SrPb4 (I4/mmm)

This crystal was derived from SrIn4 (I4/mmm) by replacing In by Pb.

Method
r2SCAN: meta-GGA DFT (our DFT code), gave the structure
HSE06: hybrid DFT (our DFT code), relaxed for itself
PBEsol: plane-wave DFT (our DFT code), relaxed for itself

Computing times, on virtual CPUs of a shared AMD EPYC server
Method | k-points | One run
r2SCAN (our DFT code) | 9×9×9 | 60 s on 1 CPU
r2SCAN (VASP) | 9×9×9 | not given
PBEsol (our DFT code) | 9×9×9 | 37 s on 1 CPU
r2SCAN+rVV10 (our DFT code) | 9×9×9 | 40 s on 1 CPU
TASK (VASP) | 9×9×9 | not given
HSE06 (our DFT code) | 7×7×7 | 28 s on 8 CPUs
One run is the wall time to compute the 5-atom cell from scratch, at fixed geometry with those k-points, plus any analysis of its bands, orbitals and charges, which differs between methods.

The cell's proportions changed by 23% as it relaxed. A machine-learned potential finds that this structure, once disturbed, distorts and gains at least 26 meV per atom. HSE06 tends to make a metal's bands too wide and its moments too large, so a GGA is often nearer to measurement. The density of states is a broadened average over interpolated bands, and can be 20% or more from the value at the Fermi level itself.

Properties
Property | Method and value
Formation energy (eV/atom) | r2SCAN gives −0.259, HSE06 gives −0.204, PBEsol gives −0.182
Volume per atom (Å³) | r2SCAN gives 35.53, HSE06 gives 35.76, PBEsol gives 34.47
Density of states at E_F (states/eV per atom) | r2SCAN gives 0.34, HSE06 gives 0.28, PBEsol gives 0.40
Highest phonon at Γ (cm⁻¹) | r2SCAN gives 103, HSE06 gives 104, PBEsol gives 105

It has no band gap in r2SCAN, and the states at the Fermi level are mainly Pb p. It has none in HSE06 either. r2SCAN-L in the program VASP has no result, as it failed a test of convergence.

Stability
At 0 K, r2SCAN finds no imaginary vibration at the zone centre, though PBEsol finds almost no stiffness against one strain.

Structure
The crystal is tetragonal (I4/mmm). Its primitive cell in JSON:
{"lattice_angstrom": [[-4.8961, 0.0, 0.0], [0.0, 4.8961, 0.0], [2.4481, -2.4481, -7.411]], "species": ["Sr", "Pb", "Pb", "Pb", "Pb"], "fractional": [[0.0, 0.0, 0.0], [0.75, 0.25, 0.5], [0.25, 0.75, 0.5], [0.6023, 0.6023, 0.2047], [0.3977, 0.3977, 0.7953]]}